Relaxed structures: Fe3Ni

In Fe3Ni, every Ni atom was replaced by Mn, Co, Pd or Pt. Each began in the structure of Fe3Ni, and the atoms and the lattice relaxed within its symmetry.

Fe3Ni (P2/m), spin-polarized, relaxed in PBEsol (GPAW):
{"group": "P2/m", "cell": {"a": 2.432, "b": 3.989, "c": 4.658, "beta": 99.87}, "sites": [["Fe", "1f", 0, 0.5, 0.5], ["Fe", "2m", 0.2431, 0, 0.2527], ["Ni", "1e", 0.5, 0.5, 0]]}

Fe3Ni (P2/m), spin-polarized, relaxed in rev-vdW-DF2 (VASP):
{"group": "P2/m", "cell": {"a": 2.441, "b": 4.001, "c": 4.68, "beta": 99.89}, "sites": [["Fe", "1f", 0, 0.5, 0.5], ["Fe", "2m", 0.2418, 0, 0.2533], ["Ni", "1e", 0.5, 0.5, 0]]}

Fe3Ni (P2/m), spin-polarized, relaxed in BEEF-vdW (VASP):
{"group": "P2/m", "cell": {"a": 2.476, "b": 4.051, "c": 4.75, "beta": 100.01}, "sites": [["Fe", "1f", 0, 0.5, 0.5], ["Fe", "2m", 0.2434, 0, 0.2533], ["Ni", "1e", 0.5, 0.5, 0]]}

Fe3Mn (P2/m), spin-polarized, relaxed in PBEsol (GPAW):
{"group": "P2/m", "cell": {"a": 2.4, "b": 3.959, "c": 4.646, "beta": 99.91}, "sites": [["Fe", "1f", 0, 0.5, 0.5], ["Fe", "2m", 0.2479, 0, 0.2485], ["Mn", "1e", 0.5, 0.5, 0]]}

Fe3Mn (P2/m), spin-polarized, relaxed in rev-vdW-DF2 (VASP):
{"group": "P2/m", "cell": {"a": 2.404, "b": 3.968, "c": 4.656, "beta": 99.85}, "sites": [["Fe", "1f", 0, 0.5, 0.5], ["Fe", "2m", 0.2482, 0, 0.2487], ["Mn", "1e", 0.5, 0.5, 0]]}

Fe3Mn (P2/m), spin-polarized, relaxed in BEEF-vdW (VASP):
{"group": "P2/m", "cell": {"a": 2.434, "b": 4.019, "c": 4.713, "beta": 99.56}, "sites": [["Fe", "1f", 0, 0.5, 0.5], ["Fe", "2m", 0.2498, 0, 0.2486], ["Mn", "1e", 0.5, 0.5, 0]]}

Fe3Co (P2/m), spin-polarized, relaxed in rev-vdW-DF2 (VASP):
{"group": "P2/m", "cell": {"a": 2.447, "b": 3.991, "c": 4.671, "beta": 100.09}, "sites": [["Co", "1e", 0.5, 0.5, 0], ["Fe", "1f", 0, 0.5, 0.5], ["Fe", "2m", 0.2525, 0, 0.2501]]}

Fe3Co (P2/m), spin-polarized, relaxed in BEEF-vdW (VASP):
{"group": "P2/m", "cell": {"a": 2.48, "b": 4.039, "c": 4.736, "beta": 100.13}, "sites": [["Co", "1e", 0.5, 0.5, 0], ["Fe", "1f", 0, 0.5, 0.5], ["Fe", "2m", 0.2543, 0, 0.25]]}

Fe3Pd (P2/m), spin-polarized, relaxed in rev-vdW-DF2 (VASP):
{"group": "P2/m", "cell": {"a": 2.564, "b": 4.053, "c": 4.956, "beta": 101.77}, "sites": [["Fe", "1f", 0, 0.5, 0.5], ["Fe", "2m", 0.2223, 0, 0.2671], ["Pd", "1e", 0.5, 0.5, 0]]}

Fe3Pd (P2/m), spin-polarized, relaxed in BEEF-vdW (VASP):
{"group": "P2/m", "cell": {"a": 2.6, "b": 4.113, "c": 5.024, "beta": 101.66}, "sites": [["Fe", "1f", 0, 0.5, 0.5], ["Fe", "2m", 0.225, 0, 0.2672], ["Pd", "1e", 0.5, 0.5, 0]]}

Fe3Pt (P2/m), spin-polarized, relaxed in PBEsol (GPAW):
{"group": "P2/m", "cell": {"a": 2.581, "b": 4.043, "c": 4.941, "beta": 102.1}, "sites": [["Fe", "1f", 0, 0.5, 0.5], ["Fe", "2m", 0.2178, 0, 0.2642], ["Pt", "1e", 0.5, 0.5, 0]]}

Fe3Pt (P2/m), spin-polarized, relaxed in rev-vdW-DF2 (VASP):
{"group": "P2/m", "cell": {"a": 2.598, "b": 4.048, "c": 4.974, "beta": 102.35}, "sites": [["Fe", "1f", 0, 0.5, 0.5], ["Fe", "2m", 0.2169, 0, 0.2654], ["Pt", "1e", 0.5, 0.5, 0]]}

Fe3Pt (P2/m), spin-polarized, relaxed in BEEF-vdW (VASP):
{"group": "P2/m", "cell": {"a": 2.629, "b": 4.114, "c": 5.007, "beta": 101.81}, "sites": [["Fe", "1f", 0, 0.5, 0.5], ["Fe", "2m", 0.221, 0, 0.2647], ["Pt", "1e", 0.5, 0.5, 0]]}

Fe3Pt (P2/m), held on the lattice of Fe3Ni, spin-polarized, relaxed in PBEsol (GPAW):
{"group": "P2/m", "cell": {"a": 2.432, "b": 3.989, "c": 4.658, "beta": 99.87}, "sites": [["Fe", "1f", 0, 0.5, 0.5], ["Fe", "2m", 0.21, 0, 0.2626], ["Pt", "1e", 0.5, 0.5, 0]]}

Fe3Pt (P2/m), held on the lattice of Fe3Ni, spin-polarized, relaxed in rev-vdW-DF2 (VASP):
{"group": "P2/m", "cell": {"a": 2.441, "b": 4.001, "c": 4.68, "beta": 99.89}, "sites": [["Fe", "1f", 0, 0.5, 0.5], ["Fe", "2m", 0.2089, 0, 0.2634], ["Pt", "1e", 0.5, 0.5, 0]]}

Fe3Pt (P2/m), held on the lattice of Fe3Ni, spin-polarized, relaxed in BEEF-vdW (VASP):
{"group": "P2/m", "cell": {"a": 2.476, "b": 4.051, "c": 4.75, "beta": 100.01}, "sites": [["Fe", "1f", 0, 0.5, 0.5], ["Fe", "2m", 0.2131, 0, 0.2627], ["Pt", "1e", 0.5, 0.5, 0]]}
